Relaxed structures: HfRu2Cu

Hydrostatic pressure was applied to HfRu2Cu. The atoms and the lattice relaxed at each pressure.

HfRu2Cu (P4/mmm), relaxed in rSCAN (VASP):
{"group": "P4/mmm", "cell": {"a": 3.916, "c": 3.789}, "sites": [["Cu", "1c", 0.5, 0.5, 0], ["Hf", "1a", 0, 0, 0], ["Ru", "2e", 0, 0.5, 0.5]]}

HfRu2Cu (P4/mmm), at 4 GPa, relaxed in r2SCAN (VASP):
{"group": "P4/mmm", "cell": {"a": 3.894, "c": 3.776}, "sites": [["Cu", "1c", 0.5, 0.5, 0], ["Hf", "1a", 0, 0, 0], ["Ru", "2e", 0, 0.5, 0.5]]}

HfRu2Cu (P4/mmm), at 4 GPa, relaxed in PBEsol (VASP):
{"group": "P4/mmm", "cell": {"a": 3.864, "c": 3.771}, "sites": [["Cu", "1c", 0.5, 0.5, 0], ["Hf", "1a", 0, 0, 0], ["Ru", "2e", 0, 0.5, 0.5]]}

HfRu2Cu (P4/mmm), at 4 GPa, relaxed in LDA (GPAW):
{"group": "P4/mmm", "cell": {"a": 3.831, "c": 3.751}, "sites": [["Cu", "1c", 0.5, 0.5, 0], ["Hf", "1a", 0, 0, 0], ["Ru", "2e", 0, 0.5, 0.5]]}

HfRu2Cu (P4/mmm), at 8 GPa, relaxed in r2SCAN (VASP):
{"group": "P4/mmm", "cell": {"a": 3.873, "c": 3.755}, "sites": [["Cu", "1c", 0.5, 0.5, 0], ["Hf", "1a", 0, 0, 0], ["Ru", "2e", 0, 0.5, 0.5]]}

HfRu2Cu (P4/mmm), at 8 GPa, relaxed in PBEsol (VASP):
{"group": "P4/mmm", "cell": {"a": 3.844, "c": 3.749}, "sites": [["Cu", "1c", 0.5, 0.5, 0], ["Hf", "1a", 0, 0, 0], ["Ru", "2e", 0, 0.5, 0.5]]}

HfRu2Cu (P4/mmm), at 8 GPa, relaxed in LDA (GPAW):
{"group": "P4/mmm", "cell": {"a": 3.813, "c": 3.731}, "sites": [["Cu", "1c", 0.5, 0.5, 0], ["Hf", "1a", 0, 0, 0], ["Ru", "2e", 0, 0.5, 0.5]]}

HfRu2Cu (P4/mmm), at 12 GPa, relaxed in r2SCAN (VASP):
{"group": "P4/mmm", "cell": {"a": 3.855, "c": 3.734}, "sites": [["Cu", "1c", 0.5, 0.5, 0], ["Hf", "1a", 0, 0, 0], ["Ru", "2e", 0, 0.5, 0.5]]}

HfRu2Cu (P4/mmm), at 12 GPa, relaxed in PBEsol (VASP):
{"group": "P4/mmm", "cell": {"a": 3.826, "c": 3.729}, "sites": [["Cu", "1c", 0.5, 0.5, 0], ["Hf", "1a", 0, 0, 0], ["Ru", "2e", 0, 0.5, 0.5]]}

HfRu2Cu (P4/mmm), at 12 GPa, relaxed in LDA (GPAW):
{"group": "P4/mmm", "cell": {"a": 3.795, "c": 3.713}, "sites": [["Cu", "1c", 0.5, 0.5, 0], ["Hf", "1a", 0, 0, 0], ["Ru", "2e", 0, 0.5, 0.5]]}

HfRu2Cu (P4/mmm), at 12 GPa, relaxed in rSCAN (VASP):
{"group": "P4/mmm", "cell": {"a": 3.852, "c": 3.73}, "sites": [["Cu", "1c", 0.5, 0.5, 0], ["Hf", "1a", 0, 0, 0], ["Ru", "2e", 0, 0.5, 0.5]]}
